Sr2HFBr2 (P-4m2)

This crystal was modelled from Ba2HFBr2 (P-4m2) by replacing Ba by Sr.

We optimised the atoms and lattice with plane-wave HSE06 in our DFT code, keeping the symmetry. We then ran MVS (VASP) on the result. For comparison we relaxed it with r2SCAN (our DFT code) and the machine-learned potential PET-MAD-S 1.6.

Computing times, on virtual CPUs of a shared AMD EPYC server
Method | k-points | One run
HSE06 (our DFT code) | 5×5×3 | 48 s on 1 CPU
r2SCAN (our DFT code) | 5×5×3 | 17 s on 1 CPU
MVS (VASP) | 5×5×3 | not given
MS2 (VASP) | 5×5×3 | not given
r2SCANh (our DFT code) | 4×4×2 | 57 s on 1 CPU
HSE06+BSE (VASP) | 7×7×5 | not given
PET-MAD-S 1.6 | n/a | under 1 s on 1 CPU
One run is the wall time to compute the 6-atom cell from scratch, at fixed geometry with those k-points, plus any analysis of its bands, orbitals and charges, which differs between methods. Semilocal runs correct the energies, forces and stresses of r2SCANh (our DFT code) for a coarse k-mesh, and a single run's time leaves them out. The time of a method with +BSE in its name includes its semilocal bands and screening, but not the run whose gap it borrows.

The formation energy's elemental references include the Br2 molecule. MVS is the meta-GGA “made very simple”, a forerunner of SCAN.

The crystal is tetragonal (P-4m2). Its primitive cell in extended XYZ format, in Å:
6
Lattice="4.2254 0 0 0 4.2254 0 0 0 7.4128" pbc="T T T"
H 0 0 0
F 2.113 2.113 0
Br 0 2.113 4.836
Br 2.113 0 2.576
Sr 0 2.113 1.356
Sr 2.113 0 6.057

At 0 K, PBEsol in our DFT code finds no imaginary vibration at the zone centre.

Band gap (eV): HSE06 gives 5.24, r2SCAN gives 4.69, MVS gives 5.03
Formation energy (eV/atom): HSE06 gives −2.398, r2SCAN gives −2.560, PET-MAD-S 1.6 gives −2.568
Volume per atom (Å³): HSE06 gives 22.06, r2SCAN gives 21.85, PET-MAD-S 1.6 gives 21.89
Bulk modulus (GPa): PET-MAD-S 1.6 gives 39
Harmonic-mean electron mass (m_e): HSE06 gives 0.457, r2SCAN gives 0.487, MVS gives 0.517
Harmonic-mean hole mass (m_e): HSE06 gives 1.28, r2SCAN gives 1.41, MVS gives 1.45
Shear modulus (GPa): PET-MAD-S 1.6 gives 22
Debye temperature from elasticity (K): PET-MAD-S 1.6 gives 259
Highest TO phonon at Γ (cm⁻¹): PET-MAD-S 1.6 gives 837

In HSE06 the gap is direct. Excitons were added by the Bethe-Salpeter equation (HSE06+BSE, in VASP), on r2SCAN bands moved rigidly to the gap of HSE06. In tests, such excitons' binding energies lay 10 to 90% above those of published calculations. The ions are held still. In a polar crystal their screening weakens the real binding, at times severalfold if it is well under 1 eV. The equation's k-mesh and limited bands can put its refractive index 5% off, or 10% near the absorption edge. HSE06's gap is often 1 to 3 eV too narrow in a wide-gap crystal, and about 1 eV in a thin film, which puts the excitons too low by as much, and an index up to 15% too high. In HSE06+BSE, the lowest direct exciton's binding energy is 0.59 eV, the lowest bright exciton's energy is 4.65 eV and the mean refractive index at 589 nm is 1.99. The binding energy counts from the smallest direct gap, and that exciton is bright.